Relaxed structures: Ta2Nb6AsP7

One point defect at a time was put into Ta2Nb6AsP7: P vacancy (site 1 of 7); P vacancy (site 2 of 7); Ta-on-Nb antisite (site 2 of 6). The perfect cell has 32 atoms. Its lattice was held, and the atoms relaxed.

Ta2Nb6AsP7 (Pm), relaxed in r2SCAN (VASP):
{"group": "Pm", "cell": {"a": 6.696, "b": 3.345, "c": 11.97, "beta": 106.21}, "sites": [["As", "1b", 0.5405, 0.5, 0.5808], ["Nb", "1a", 0.2391, 0, 0.4963], ["Nb", "1a", 0.3744, 0, 0.2496], ["Nb", "1b", 0.251, 0.5, 0.0017], ["Nb", "1b", 0.3731, 0.5, 0.7528], ["Nb", "1b", 0.7504, 0.5, 0.0007], ["Nb", "1b", 0.8798, 0.5, 0.753], ["P", "1a", 0.0412, 0, 0.083], ["P", "1a", 0.1676, 0, 0.8353], ["P", "1a", 0.5416, 0, 0.0831], ["P", "1a", 0.6667, 0, 0.8339], ["P", "1b", 0.0419, 0.5, 0.5843], ["P", "1b", 0.1638, 0.5, 0.3305], ["P", "1b", 0.6666, 0.5, 0.3313], ["Ta", "1a", 0.7585, 0, 0.4965], ["Ta", "1a", 0.8743, 0, 0.2483]]}

Ta2Nb6AsP7 (Pm), relaxed in PBEsol (GPAW):
{"group": "Pm", "cell": {"a": 6.669, "b": 3.328, "c": 11.822, "beta": 106.34}, "sites": [["As", "1b", 0.5402, 0.5, 0.5809], ["Nb", "1a", 0.2391, 0, 0.4962], ["Nb", "1a", 0.3742, 0, 0.2493], ["Nb", "1b", 0.2511, 0.5, 0.002], ["Nb", "1b", 0.3737, 0.5, 0.7537], ["Nb", "1b", 0.7506, 0.5, 0.001], ["Nb", "1b", 0.8801, 0.5, 0.7537], ["P", "1a", 0.041, 0, 0.0824], ["P", "1a", 0.1675, 0, 0.8354], ["P", "1a", 0.541, 0, 0.0825], ["P", "1a", 0.6668, 0, 0.8339], ["P", "1b", 0.0428, 0.5, 0.5847], ["P", "1b", 0.1643, 0.5, 0.3303], ["P", "1b", 0.6656, 0.5, 0.3305], ["Ta", "1a", 0.7584, 0, 0.4964], ["Ta", "1a", 0.8742, 0, 0.2482]]}

A neutral P vacancy (site 1 of 7) in Ta2Nb6AsP7 (Pm), 32-atom cell, relaxed in r2SCAN (VASP):
31
Lattice="0 -6.6909 0 6.6961 0 -0.0021 3.3445 3.3455 11.4935" pbc="T T T"
Nb 1.707 -5.013 0.015
Nb 4.983 -5.011 0.023
Nb 1.707 -1.678 0.015
Nb 4.983 -1.68 0.023
P 3.347 -3.345 0.941
P 6.699 -3.345 0.923
P 3.35 0 0.951
Ta 1.671 -3.345 2.84
Ta 1.713 0 2.842
Nb 5.028 -3.345 2.853
Nb 4.987 0 2.855
P 6.706 -5.057 3.747
P 6.706 -1.633 3.747
P 3.341 -5.008 3.812
P 3.341 -1.683 3.812
Ta 3.278 -3.345 5.71
Nb 6.755 -3.345 5.679
Ta 3.278 0 5.705
Nb 6.752 0 5.688
As 5.026 -1.674 6.68
P 8.363 -1.673 6.718
As 5.026 1.674 6.68
P 8.363 1.673 6.718
Nb 3.324 -1.676 8.667
Nb 6.714 -1.673 8.67
Nb 3.324 1.676 8.667
Nb 6.714 1.673 8.67
P 5.006 -3.345 9.621
P 8.38 -3.345 9.635
P 5.029 0 9.606
P 8.361 0 9.62

A neutral P vacancy (site 1 of 7) in Ta2Nb6AsP7 (Pm), 32-atom cell, relaxed in PBEsol (GPAW):
31
Lattice="0 -6.6562 0 6.6685 0 -0.0027 3.3298 3.3281 11.3436" pbc="T T T"
Nb 1.693 -4.991 0.018
Nb 4.975 -4.99 0.028
Nb 1.693 -1.665 0.018
Nb 4.975 -1.666 0.028
P 3.336 -3.328 0.919
P 6.67 -3.328 0.908
P 3.338 0 0.926
Ta 1.664 -3.328 2.809
Nb 5.005 -3.328 2.821
Ta 1.693 0 2.799
Nb 4.973 0 2.817
P 6.672 -5.028 3.701
P 6.672 -1.628 3.701
P 3.329 -4.986 3.751
P 3.329 -1.67 3.751
Ta 3.263 -3.328 5.64
Nb 6.727 -3.328 5.611
Ta 3.264 0 5.634
Nb 6.725 0 5.622
As 5.007 -1.665 6.592
P 8.324 -1.665 6.633
As 5.007 1.665 6.592
P 8.324 1.665 6.633
Nb 3.311 -1.665 8.553
Nb 6.686 -1.662 8.558
Nb 3.311 1.665 8.553
Nb 6.686 1.662 8.558
P 4.988 -3.328 9.484
P 8.343 -3.328 9.499
P 5.005 0 9.482
P 8.328 0 9.497

A neutral P vacancy (site 2 of 7) in Ta2Nb6AsP7 (Pm), 32-atom cell, relaxed in r2SCAN (VASP):
31
Lattice="0 -6.6909 0 6.6961 0 -0.0021 3.3445 3.3455 11.4935" pbc="T T T"
Nb 1.668 -5.018 0.017
Nb 5.02 -5.018 0.028
Nb 1.672 -1.673 0.023
Nb 5.016 -1.673 0.034
P 6.694 -3.359 0.987
P 3.342 -3.339 0.976
P 3.342 -0.007 0.976
P 6.694 0.013 0.987
Ta 1.675 -3.305 2.86
Nb 5.009 -3.311 2.868
Ta 1.675 -0.04 2.86
Nb 5.009 -0.034 2.868
P 3.326 -5.018 3.775
P 3.343 -1.673 3.801
P 6.692 -1.673 3.782
Ta 3.283 -3.354 5.695
Nb 6.766 -3.302 5.675
Ta 3.283 0.009 5.695
Nb 6.766 -0.044 5.675
As 5.063 1.673 6.622
As 5.019 -1.673 6.678
P 8.376 -1.673 6.72
P 8.339 1.673 6.67
Nb 3.33 1.673 8.645
Nb 6.719 1.673 8.641
Nb 3.328 -1.673 8.661
Nb 6.718 -1.673 8.671
P 5.021 -3.352 9.591
P 8.373 -3.352 9.607
P 5.021 0.007 9.591
P 8.373 0.007 9.607

A neutral P vacancy (site 2 of 7) in Ta2Nb6AsP7 (Pm), 32-atom cell, relaxed in PBEsol (GPAW):
31
Lattice="0 -6.6562 0 6.6685 0 -0.0027 3.3298 3.3281 11.3436" pbc="T T T"
Nb 1.662 -4.992 0.016
Nb 4.996 -4.992 0.025
Nb 1.665 -1.664 0.023
Nb 4.994 -1.664 0.036
P 3.328 -3.324 0.959
P 6.664 -3.34 0.961
P 3.328 -0.004 0.959
P 6.664 0.012 0.961
Ta 1.66 -3.297 2.826
Nb 4.994 -3.3 2.829
Ta 1.66 -0.031 2.826
Nb 4.994 -0.028 2.829
P 3.319 -4.992 3.719
P 3.332 -1.664 3.742
P 6.66 -1.664 3.731
Ta 3.269 -3.335 5.626
Nb 6.739 -3.292 5.603
Ta 3.269 0.007 5.626
Nb 6.739 -0.036 5.603
As 5.044 1.664 6.541
As 5.004 -1.664 6.589
P 8.336 -1.664 6.635
P 8.303 1.664 6.592
Nb 3.316 1.664 8.536
Nb 6.691 1.664 8.539
Nb 3.315 -1.664 8.553
Nb 6.688 -1.664 8.563
P 4.999 -3.335 9.462
P 8.339 -3.334 9.479
P 4.999 0.007 9.462
P 8.339 0.006 9.479

A neutral Ta-on-Nb antisite (site 2 of 6) in Ta2Nb6AsP7 (Pm), 32-atom cell, relaxed in r2SCAN (VASP):
32
Lattice="0 -6.6909 0 6.6961 0 -0.0021 3.3445 3.3455 11.4935" pbc="T T T"
Nb 1.674 -5.018 0.011
Nb 5.021 -5.018 0.015
Nb 1.674 -1.673 0
Ta 5.021 -1.673 0.022
P 3.349 -3.344 0.953
P 6.697 -3.344 0.951
P 3.349 -0.001 0.953
P 6.697 -0.002 0.951
Ta 1.672 -3.346 2.851
Nb 5.024 -3.342 2.866
Ta 1.672 0 2.851
Nb 5.024 -0.004 2.866
P 3.342 -5.018 3.806
P 6.703 -5.018 3.795
P 3.339 -1.673 3.808
P 6.706 -1.673 3.797
Ta 3.278 -3.346 5.707
Nb 6.755 -3.346 5.703
Ta 3.278 0 5.707
Nb 6.755 0 5.703
As 5.019 -1.673 6.674
P 8.37 -1.673 6.715
As 5.019 1.673 6.675
P 8.37 1.673 6.715
Nb 3.323 -1.673 8.656
Nb 6.715 -1.673 8.652
Nb 3.325 1.673 8.656
Nb 6.714 1.673 8.652
P 5.02 -3.345 9.582
P 8.367 -3.347 9.603
P 5.02 -0.001 9.582
P 8.367 0.002 9.603

A neutral Ta-on-Nb antisite (site 2 of 6) in Ta2Nb6AsP7 (Pm), 32-atom cell, relaxed in PBEsol (GPAW):
32
Lattice="0 -6.6562 0 6.6685 0 -0.0027 3.3298 3.3281 11.3436" pbc="T T T"
Nb 1.667 -4.992 0.014
Nb 5.001 -4.992 0.016
Nb 1.667 -1.664 0.003
Ta 5.001 -1.664 0.025
P 3.335 -3.329 0.935
P 6.67 -3.329 0.933
P 3.335 0.001 0.935
P 6.67 0.001 0.933
Ta 1.665 -3.329 2.814
Nb 5.004 -3.325 2.827
Ta 1.665 0 2.814
Nb 5.004 -0.003 2.827
P 3.332 -4.992 3.748
P 6.671 -4.992 3.744
P 3.329 -1.664 3.75
P 6.675 -1.664 3.746
Ta 3.264 -3.328 5.631
Nb 6.726 -3.328 5.628
Ta 3.264 0 5.631
Nb 6.726 0 5.628
As 5.001 -1.664 6.588
P 8.33 -1.664 6.631
As 5.001 1.664 6.589
P 8.33 1.664 6.631
Nb 3.31 -1.664 8.549
Nb 6.685 -1.664 8.547
Nb 3.311 1.664 8.55
Nb 6.685 1.664 8.548
P 4.999 -3.328 9.456
P 8.333 -3.327 9.474
P 4.999 0 9.456
P 8.333 -0.001 9.474
